Relaxed structures: In2GaAlSb4

In In2GaAlSb4, one Ga atom in 4 was replaced by B, Si or Zn. All runs used one cell of 32 atoms, in which the atoms and the lattice relaxed.

In2GaAlSb4 (P-4m2), relaxed in r2SCAN+D4:
{"group": "P-4m2", "cell": {"a": 4.474, "c": 25.334}, "sites": [["Al", "2e", 0, 0, 0.3748], ["Ga", "2e", 0, 0, 0.1248], ["In", "1b", 0.5, 0.5, 0], ["In", "1c", 0.5, 0.5, 0.5], ["In", "2f", 0.5, 0.5, 0.2495], ["Sb", "2g", 0, 0.5, 0.1828], ["Sb", "2g", 0, 0.5, 0.4331], ["Sb", "2g", 0, 0.5, 0.6836], ["Sb", "2g", 0, 0.5, 0.9333]]}

B substituting for Ga in In2GaAlSb4 (P-4m2), 1 in 4, relaxed in r2SCAN:
32
Lattice="4.4499 4.4502 0 -4.4499 4.4502 0 0 -4.4502 25.2594" pbc="T T T"
Sb -2.275 4.45 1.561
Sb 2.275 4.45 1.561
Ga 0 4.45 3.001
Ga 0 0 3.102
Sb 0 2.248 4.541
Sb 0 6.653 4.541
In -2.225 2.225 6.252
In 2.225 2.225 6.252
Sb -2.232 4.45 7.967
Sb 2.232 4.45 7.967
Al 0 0 9.476
Al 0 4.45 9.457
Sb 0 2.232 10.966
Sb 0 6.668 10.966
In -2.225 2.225 12.68
In 2.225 2.225 12.68
Sb -2.204 0 14.394
Sb 2.204 0 14.394
Al 0 4.45 15.849
Al 0 0 15.937
Sb 0 -2.27 17.392
Sb 0 2.27 17.392
In -2.225 2.225 19.109
In 2.225 2.225 19.109
Sb -1.997 0 20.816
Sb 1.997 0 20.816
B 0 0 22.107
Ga 0 4.45 22.11
Sb 0 -1.995 23.399
Sb 0 1.995 23.399
In -2.225 2.225 25.108
In 2.225 2.225 25.108

B substituting for Ga in In2GaAlSb4 (P-4m2), 1 in 4, relaxed in PBEsol:
32
Lattice="4.4324 4.4352 0 -4.4324 4.4352 0 0 -4.4352 25.0938" pbc="T T T"
Sb -2.272 4.435 1.538
Sb 2.272 4.435 1.538
Ga 0 4.435 2.963
Ga 0 0 3.08
Sb 0 2.245 4.503
Sb 0 6.626 4.503
In -2.216 2.218 6.205
In 2.216 2.218 6.205
Sb -2.226 4.435 7.908
Sb 2.226 4.435 7.908
Al 0 0 9.418
Al 0 4.435 9.392
Sb 0 2.227 10.899
Sb 0 6.643 10.899
In -2.216 2.218 12.603
In 2.216 2.218 12.603
Sb -2.189 0 14.304
Sb 2.189 0 14.304
Al 0 4.435 15.745
Al 0 0 15.853
Sb 0 -2.269 17.292
Sb 0 2.269 17.292
In -2.216 2.218 18.999
In 2.216 2.218 18.999
Sb -1.979 0 20.694
Sb 1.979 0 20.694
B 0 0 21.963
Ga 0 4.435 21.965
Sb 0 -1.978 23.232
Sb 0 1.978 23.232
In -2.216 2.218 24.931
In 2.216 2.218 24.931

B substituting for Ga in In2GaAlSb4 (P-4m2), 1 in 4, relaxed in r2SCAN+D4:
32
Lattice="4.4327 4.433 0 -4.4327 4.433 0 0 -4.433 25.1674" pbc="T T T"
Sb -2.267 4.433 1.556
Sb 2.267 4.433 1.556
Ga 0 4.433 2.987
Ga 0 0 3.091
Sb 0 2.24 4.522
Sb 0 6.626 4.522
In -2.216 2.217 6.227
In 2.216 2.217 6.227
Sb -2.224 4.433 7.937
Sb 2.224 4.433 7.937
Al 0 0 9.441
Al 0 4.433 9.42
Sb 0 2.224 10.925
Sb 0 6.642 10.925
In -2.216 2.217 12.634
In 2.216 2.217 12.634
Sb -2.194 0 14.343
Sb 2.194 0 14.343
Al 0 4.433 15.79
Al 0 0 15.882
Sb 0 -2.262 17.33
Sb 0 2.262 17.33
In -2.216 2.217 19.041
In 2.216 2.217 19.041
Sb -1.992 0 20.742
Sb 1.992 0 20.742
B 0 0 22.027
Ga 0 4.433 22.031
Sb 0 -1.99 23.315
Sb 0 1.99 23.315
In -2.216 2.217 25.017
In 2.216 2.217 25.017

Si substituting for Ga in In2GaAlSb4 (P-4m2), 1 in 4, relaxed in r2SCAN:
32
Lattice="4.5024 4.5143 0 -4.5024 4.5143 0 0 -4.5143 25.3434" pbc="T T T"
Sb -2.264 4.514 1.669
Sb 2.264 4.514 1.669
Ga 0 4.514 3.141
Ga 0 0 3.165
Sb 0 2.262 4.623
Sb 0 6.767 4.623
In -2.251 2.257 6.322
In 2.251 2.257 6.322
Sb -2.253 4.514 8.018
Sb 2.253 4.514 8.018
Al 0 0 9.502
Al 0 4.514 9.498
Sb 0 2.259 10.978
Sb 0 6.77 10.978
In -2.251 2.257 12.675
In 2.251 2.257 12.675
Sb -2.246 0 14.374
Sb 2.246 0 14.374
Al 0 4.514 15.842
Al 0 0 15.863
Sb 0 -2.27 17.337
Sb 0 2.27 17.337
In -2.251 2.257 19.035
In 2.251 2.257 19.035
Sb -2.226 0 20.742
Sb 2.226 0 20.742
Si 0 0 22.19
Ga 0 4.514 22.197
Sb 0 -2.234 23.617
Sb 0 2.234 23.617
In -2.251 2.257 25.329
In 2.251 2.257 25.329

Si substituting for Ga in In2GaAlSb4 (P-4m2), 1 in 4, relaxed in PBEsol:
32
Lattice="4.487 4.4939 0 -4.487 4.4939 0 0 -4.4939 25.1882" pbc="T T T"
Sb -2.258 4.494 1.658
Sb 2.258 4.494 1.658
Ga 0 0 3.146
Ga 0 4.494 3.119
Sb 0 2.252 4.594
Sb 0 6.735 4.594
In -2.244 2.247 6.281
In 2.244 2.247 6.281
Sb -2.246 4.494 7.966
Sb 2.246 4.494 7.966
Al 0 0 9.444
Al 0 4.494 9.438
Sb 0 2.249 10.914
Sb 0 6.739 10.914
In -2.244 2.247 12.598
In 2.244 2.247 12.598
Sb -2.237 0 14.286
Sb 2.237 0 14.286
Al 0 4.494 15.743
Al 0 0 15.77
Sb 0 -2.261 17.236
Sb 0 2.261 17.236
In -2.244 2.247 18.92
In 2.244 2.247 18.92
Sb -2.217 0 20.617
Sb 2.217 0 20.617
Si 0 0 22.05
Ga 0 4.494 22.057
Sb 0 -2.221 23.474
Sb 0 2.221 23.474
In -2.244 2.247 25.173
In 2.244 2.247 25.173

Si substituting for Ga in In2GaAlSb4 (P-4m2), 1 in 4, relaxed in r2SCAN+D4:
32
Lattice="4.4882 4.4959 0 -4.4882 4.4959 0 0 -4.4959 25.2324" pbc="T T T"
Sb -2.257 4.496 1.661
Sb 2.257 4.496 1.661
Ga 0 0 3.149
Ga 0 4.496 3.125
Sb 0 2.253 4.6
Sb 0 6.739 4.6
In -2.244 2.248 6.291
In 2.244 2.248 6.291
Sb -2.246 4.496 7.982
Sb 2.246 4.496 7.982
Al 0 0 9.459
Al 0 4.496 9.455
Sb 0 2.25 10.93
Sb 0 6.742 10.93
In -2.244 2.248 12.62
In 2.244 2.248 12.62
Sb -2.239 0 14.314
Sb 2.239 0 14.314
Al 0 0 15.796
Al 0 4.496 15.775
Sb 0 -2.26 17.265
Sb 0 2.26 17.265
In -2.244 2.248 18.955
In 2.244 2.248 18.955
Sb -2.221 0 20.655
Sb 2.221 0 20.655
Si 0 0 22.091
Ga 0 4.496 22.096
Sb 0 -2.226 23.513
Sb 0 2.226 23.513
In -2.244 2.248 25.216
In 2.244 2.248 25.216

Zn substituting for Ga in In2GaAlSb4 (P-4m2), 1 in 4, relaxed in r2SCAN:
32
Lattice="4.485 4.4528 0 -4.485 4.4528 0 0 -4.4528 25.611" pbc="T T T"
Sb -2.235 4.453 1.717
Sb 2.235 4.453 1.717
Ga 0 0 3.188
Ga 0 4.453 3.202
Sb 0 2.224 4.694
Sb 0 6.682 4.694
In -2.242 2.226 6.391
In 2.242 2.226 6.391
Sb -2.241 4.453 8.11
Sb 2.241 4.453 8.11
Al 0 0 9.596
Al 0 4.453 9.599
Sb 0 2.225 11.098
Sb 0 6.68 11.098
In -2.242 2.226 12.801
In 2.242 2.226 12.801
Sb -2.246 0 14.515
Sb 2.246 0 14.515
Al 0 0 16
Al 0 4.453 16.014
Sb 0 -2.219 17.508
Sb 0 2.219 17.508
In -2.242 2.226 19.222
In 2.242 2.226 19.222
Sb -2.222 0 20.968
Sb 2.222 0 20.968
Zn 0 0 22.402
Ga 0 4.453 22.388
Sb 0 -2.215 23.894
Sb 0 2.215 23.894
In -2.242 2.226 25.583
In 2.242 2.226 25.583

Zn substituting for Ga in In2GaAlSb4 (P-4m2), 1 in 4, relaxed in PBEsol:
32
Lattice="4.4692 4.4303 0 -4.4692 4.4303 0 0 -4.4303 25.4566" pbc="T T T"
Sb -2.228 4.43 1.7
Sb 2.228 4.43 1.7
Ga 0 0 3.162
Ga 0 4.43 3.174
Sb 0 2.213 4.662
Sb 0 6.648 4.662
In -2.235 2.215 6.346
In 2.235 2.215 6.346
Sb -2.233 4.43 8.056
Sb 2.233 4.43 8.056
Al 0 0 9.536
Al 0 4.43 9.539
Sb 0 2.214 11.036
Sb 0 6.647 11.036
In -2.235 2.215 12.725
In 2.235 2.215 12.725
Sb -2.238 0 14.43
Sb 2.238 0 14.43
Al 0 0 15.907
Al 0 4.43 15.922
Sb 0 -2.208 17.414
Sb 0 2.208 17.414
In -2.235 2.215 19.113
In 2.235 2.215 19.113
Sb -2.209 0 20.851
Sb 2.209 0 20.851
Zn 0 0 22.268
Ga 0 4.43 22.253
Sb 0 -2.197 23.746
Sb 0 2.197 23.746
In -2.235 2.215 25.422
In 2.235 2.215 25.422

Zn substituting for Ga in In2GaAlSb4 (P-4m2), 1 in 4, relaxed in r2SCAN+D4:
32
Lattice="4.4667 4.4363 0 -4.4667 4.4363 0 0 -4.4363 25.5153" pbc="T T T"
Sb -2.226 4.436 1.708
Sb 2.226 4.436 1.708
Ga 0 0 3.173
Ga 0 4.436 3.187
Sb 0 2.215 4.673
Sb 0 6.658 4.673
In -2.233 2.218 6.364
In 2.233 2.218 6.364
Sb -2.232 4.436 8.078
Sb 2.232 4.436 8.078
Al 0 0 9.559
Al 0 4.436 9.562
Sb 0 2.217 11.056
Sb 0 6.656 11.056
In -2.233 2.218 12.753
In 2.233 2.218 12.753
Sb -2.237 0 14.462
Sb 2.237 0 14.462
Al 0 0 15.942
Al 0 4.436 15.956
Sb 0 -2.211 17.445
Sb 0 2.211 17.445
In -2.233 2.218 19.155
In 2.233 2.218 19.155
Sb -2.213 0 20.892
Sb 2.213 0 20.892
Zn 0 0 22.321
Ga 0 4.436 22.308
Sb 0 -2.205 23.802
Sb 0 2.205 23.802
In -2.233 2.218 25.487
In 2.233 2.218 25.487
